Relaxed structures from a DFT study of InGaZnO4 (R3m) with Sc on 25% of the Ga sites (3.1×10²¹ cm⁻³); crystal with Ga and Zn in separate layers, periodic array of neutral dopants, at the undoped r2SCAN lattice

They can include metastable forms, forms that only their symmetry keeps from distorting, and reference structures, such as a clean host or a free molecule. Many lattices were held, and may come from another functional.

A doped cell at another concentration (8 Ga, 9 In, 36 O, 1 Sc and 9 Zn atoms), relaxed in r2SCAN on the undoped crystal's lattice:
63
Lattice="-4.966 8.6013 0 9.932 0 0 4.966 -0.9557 -8.5883" pbc="T T T"
O 8.275 6.689 -8.171
O 4.967 0.964 -8.042
O 8.275 0.963 -8.029
O 11.583 0.964 -8.042
O 3.309 3.824 -8.034
O 6.616 3.818 -8.039
O 9.934 3.818 -8.039
O 1.658 6.686 -8.041
O 4.96 6.686 -8.041
Ga 4.978 0.977 -6.063
Ga 8.275 0.958 -6.061
Ga 11.572 0.977 -6.064
O 3.309 1.909 -6.09
O 6.624 1.91 -6.071
O 9.927 1.91 -6.071
Ga 3.309 3.823 -6.066
Ga 6.611 3.801 -6.063
Ga 9.94 3.801 -6.064
O 8.275 4.691 -6.087
O 1.651 4.781 -6.083
O 4.967 4.78 -6.082
Ga 1.678 6.694 -6.061
Ga 4.94 6.694 -6.061
Sc 8.275 6.69 -6.096
O 0.075 7.692 -6.089
O 3.309 7.653 -6.083
O 6.543 7.691 -6.089
O 1.662 0.958 -4.11
O 4.957 0.958 -4.109
O 8.275 0.954 -4.112
O -0.002 3.828 -4.107
O 3.309 3.819 -4.121
O 6.621 3.828 -4.106
O 1.655 6.69 -4.107
O 4.965 6.69 -4.107
O -1.657 6.689 -4.03
In 3.309 1.913 -3.041
In 6.618 1.915 -3.049
In 9.933 1.915 -3.05
In 1.654 4.777 -3.048
In 4.965 4.777 -3.048
In 8.275 4.775 -3.005
In 0.001 7.648 -3.015
In 3.31 7.645 -3.031
In 6.619 7.649 -3.016
O 3.309 0.017 -1.968
O 6.616 0.011 -1.995
O 9.936 0.011 -1.996
O 1.655 2.868 -1.986
O 4.963 2.868 -1.986
O 8.276 2.86 -1.98
O 0.013 5.727 -1.969
O 3.309 5.721 -2.001
O 6.605 5.728 -1.97
Zn 0.02 0.014 -0.035
Zn 3.309 0.007 -0.007
Zn 6.598 0.014 -0.034
Zn 1.655 2.868 -0.023
Zn 4.962 2.868 -0.023
Zn 8.275 2.867 -0.011
Zn 0.001 5.732 -0.007
Zn 3.309 5.707 -0.043
Zn 6.617 5.733 -0.008

A doped cell (Ga3In4ScZn4O16), relaxed in r2SCAN on the undoped crystal's lattice:
{"group": "R3m", "cell": {"a": 6.621, "c": 25.765}, "sites": [["Ga", "9b", 0.167, 0.3339, 0.4018], ["In", "3a", 0, 0, 0.284], ["In", "9b", 0.0007, 0.5003, 0.284], ["O", "3a", 0, 0, 0.1502], ["O", "3a", 0, 0, 0.4027], ["O", "3a", 0, 0, 0.5767], ["O", "3a", 0, 0, 0.9901], ["O", "9b", 0.001, 0.5005, 0.9926], ["O", "9b", 0.0011, 0.5005, 0.1454], ["O", "9b", 0.0129, 0.5065, 0.4028], ["O", "9b", 0.1667, 0.3333, 0.9104], ["Sc", "3a", 0, 0, 0.0698], ["Zn", "3a", 0, 0, 0.5004], ["Zn", "9b", 0.0032, 0.5016, 0.5014]]}
